Orthorhombic SrAuP from first principles

The starting structure is a calculated one from the Alexandria database (agm003133133).

VASP relaxed the cell in r2SCAN, with PBE PAW potentials (P, Sr_sv, Au), a 450 eV cutoff, Gaussian smearing of 0.1 eV. That geometry also served for the hybrid HSE06 (VASP). A copy was also relaxed with PBEsol (VASP) and the machine-learned potential MACE-MPA-0.

Computing times, on virtual CPUs of a shared Intel Xeon server
Method | k-points | One run
r2SCAN (VASP) | 9×9×5 | not given
r2SCAN (GPAW) | 9×9×5 | 3 min on 8 CPUs
PBEsol (VASP) | 9×9×5 | not given
MS-PBEl (VASP) | 9×9×5 | not given
LAK (VASP) | 9×9×5 | not given
HSE06 (VASP) | 8×8×6 | not given
MACE-MPA-0 | n/a | under 1 s on 1 CPU
One run is the wall time to compute the 6-atom cell from scratch, at fixed geometry with those k-points, plus any analysis of its bands, orbitals and charges, which differs between methods. HSE06 (VASP) takes its exact exchange from every second k-point along each axis.

The formation energy's elemental references include orthorhombic P. HSE06 tends to make a metal's bands too wide and its moments too large, so a GGA is often nearer to measurement. The density of states is a broadened average over interpolated bands, and can be 20% or more from the value at the Fermi level itself.

The crystal is orthorhombic (Pmmm). Its primitive cell in extended XYZ format, in Å:
6
Lattice="4.2987 0 0 0 4.3453 0 0 0 7.4832" pbc="T T T"
P 2.149 2.173 1.142
P 2.149 2.173 6.342
Sr 0 0 0
Sr 2.149 0 3.742
Au 0 2.173 2.384
Au 0 2.173 5.099

At 0 K, PBEsol finds no imaginary vibration at the zone centre.

Formation energy (eV/atom): r2SCAN gives −0.945, PBEsol gives −0.858, MACE-MPA-0 gives −0.800
Bulk modulus (GPa): PBEsol gives 72, MACE-MPA-0 gives 59
Density of states within 0.4 eV of E_F (states/eV per atom): r2SCAN gives 0.22, PBEsol gives 0.24, HSE06 gives 0.17
Shear modulus (GPa): PBEsol gives 39, MACE-MPA-0 gives 26